Tetragonal Zn3SnTe4 from first principles

This crystal was modelled from Zn3GeTe4 (I-42m) by replacing Ge by Sn.

Structure relaxed by HSE06 in our DFT code. Also run on that structure: the hybrid HISS+SOC (our DFT code). Relaxed separately: r2SCAN (our DFT code) and the machine-learned potential PET-OMAD-S.

Computing times, on virtual CPUs of a shared AMD EPYC server
Method | k-points | One run
HSE06 (our DFT code) | 6×6×6 | 59 s on 8 CPUs
HSE06 (VASP) | 3×3×3 | not given
r2SCAN (our DFT code) | 6×6×6 | 80 s on 1 CPU
GLLB-SC (GPAW) | 6×6×6 | not given
HISS+SOC (our DFT code) | 3×3×3 | 1.8 min on 4 CPUs
PET-OMAD-S | n/a | under 1 s on 1 CPU
One run is the wall time to compute the 8-atom cell from scratch, at fixed geometry with those k-points, plus any analysis of its bands, orbitals and charges, which differs between methods. Semilocal runs correct the energies, forces and stresses of HSE06 (VASP) for a coarse k-mesh, and a single run's time leaves them out.

HISS is a doubly range-separated hybrid on PBE, with exact exchange only at middle range.

Band gap (eV): HSE06 gives 0.78, r2SCAN gives 0.42, HISS+SOC gives 0.90
Formation energy (eV/atom): HSE06 gives −0.394, r2SCAN gives −0.347, PET-OMAD-S gives −0.235
Volume per atom (Å³): HSE06 gives 32.85, r2SCAN gives 32.44, PET-OMAD-S gives 31.69
Harmonic-mean electron mass (m_e): r2SCAN gives 0.230
Harmonic-mean hole mass (m_e): r2SCAN gives 0.49
Highest TO phonon at Γ (cm⁻¹): PET-OMAD-S gives 188

In HSE06 the gap is indirect; the conduction edge is mainly Zn s and Te s. Local-orbital PBEsol+D3 in the program SIESTA disagrees on the formation energy, giving −0.067 eV/atom. BLYP in the program VASP disagrees on the volume per atom, giving 35.93 Å³.

At 0 K, PBEsol in our DFT code finds it unstable against strain, though BEEF-vdW in the program VASP finds no imaginary vibration at the zone centre.

The crystal is tetragonal (I-42m). Its primitive cell in fractional coordinates:
a, b, c = 7.813, 7.813, 7.813 Å; α, β, γ = 131.38°, 131.38°, 71.21°
Zn 0 0 0
Zn 0.25 0.75 0.5
Zn 0.75 0.25 0.5
Sn 0.5 0.5 0
Te 0.9143 0.3597 0
Te 0.6403 0.6403 0.5547
Te 0.3597 0.9143 0
Te 0.0857 0.0857 0.4453

Zn has 4 Te at 2.67 to 2.70 Å; Sn has 4 Te at 3.06 Å.